Crystal record: TiMoS2Te2 (P-6m2)

The starting structure is that of MoTe2 (P6_3/mmc), with 1/2 of the Mo replaced by Ti and 1/2 of the Te replaced by S in one ordered arrangement.

rev-vdW-DF2: plane-wave DFT (VASP), gave the structure

Computing times, on virtual CPUs of a shared server
Method | k-points | One run
rev-vdW-DF2 (VASP) | 12×12×3 | 1.8 min on 1 CPU
r2SCAN (VASP) | 12×12×3 | 5.7 min on 1 CPU
One run is the wall time to compute the 6-atom cell from scratch, at fixed geometry with those k-points, plus any analysis of its bands, orbitals and charges, which differs between methods.

The density of states is a broadened average over interpolated bands, and can be 20% or more from the value at the Fermi level itself. The orbitals' densities at the program's own Fermi level add up to more than the rev-vdW-DF2 density of states. Two such values in three are over 10% too low, and some by half. rev-vdW-DF2: This metal's shear constants change too much with the k-mesh or smearing to give. The formation energy's elemental references include the S8 molecule.

Property | rev-vdW-DF2
Formation energy (eV/atom) | −0.696
Density of states within 0.4 eV of E_F (states/eV per atom) | 0.60

data_TiMoS2Te2
_symmetry_space_group_name_H-M 'P-6m2'
_symmetry_Int_Tables_number 187
_cell_length_a 3.308
_cell_length_b 3.308
_cell_length_c 13.6
_cell_angle_alpha 90
_cell_angle_beta 90
_cell_angle_gamma 120
loop_
_atom_site_label
_atom_site_fract_x
_atom_site_fract_y
_atom_site_fract_z
S1 0 0 0.1121
Ti1 0 0 0.5
Mo1 0.6667 0.3333 0
Te1 0.6667 0.3333 0.3519